Crystal record: Sc6Co2In (Immm)

The starting structure is Materials Project mp-1209292.

VASP relaxed the atoms and the lattice in PBE, with PBE PAW potentials (Sc_sv, Co, In_d), a 520 eV cutoff, Gaussian smearing of 0.1 eV and 4×4×4 k-points along the computed cell's own vectors. The spins are collinear and spin–orbit coupling is left out, so no moment has an orbital part. An atom's moment is the part within a sphere round it, so the atoms' moments needn't add up to the cell's.

Computing times, on virtual CPUs of a shared server
Method | k-points | Work | Runs | Total CPU time
PBE (VASP) | 4×4×4 | 1 cell of 18 atoms, relaxed | 5 | 5.9 h
A total includes any relaxation, mostly from another method's geometry, and further runs for band edges, spin states, other properties or references, whose cells and meshes can differ.

The PBE formation energy is against the pure elements, each relaxed by the same method, and has no fitted corrections. In a test on known compounds, such values lay typically 0.05 eV per atom from measured enthalpies, and over 0.18 in one case of ten. It doesn't show whether the crystal is stable against other compounds.

The crystal is orthorhombic, Immm (No. 71), with a = 8.839 Å, b = 8.885 Å, c = 9.348 Å. These and the sites are of the conventional cell, and the computed one has 18 atoms.

Element | Site | Position | Spin moment in PBE (μB)
Sc | 8l | 0, 0.2171, 0.2649 | 0.00
Sc | 8m | 0.2983, 0, 0.1870 | 0.00
Sc | 8n | 0.2146, 0.3088, 0 | 0.00
Co | 4h | 1/2, 0.1298, 0 | 0.00
Co | 4j | 0, 1/2, 0.1182 | 0.00
In | 2a | 0, 0, 0 | 0.00
In | 2c | 0, 0, 1/2 | 0.00

Net spin moment of the 18-atom cell: PBE gives 0.00 μB
Formation energy: PBE gives −0.329 eV/atom
Volume: PBE gives 20.39 Å³ per atom

In PBE the state given has no atom with a moment of 0.1 μB or more, and no gap or one of under 0.1 eV. Its spins started with sizes of 2.5 μB on Co. The crystal was first relaxed from a start with parallel spins, and two other patterns of signs were then tried at that geometry. Both ended with much the same moments as the first. An order that wasn't tried may lie lower. The relaxation kept the symmetry of the atoms and their starting spins. Any distortions of under 0.02 Å were then averaged out.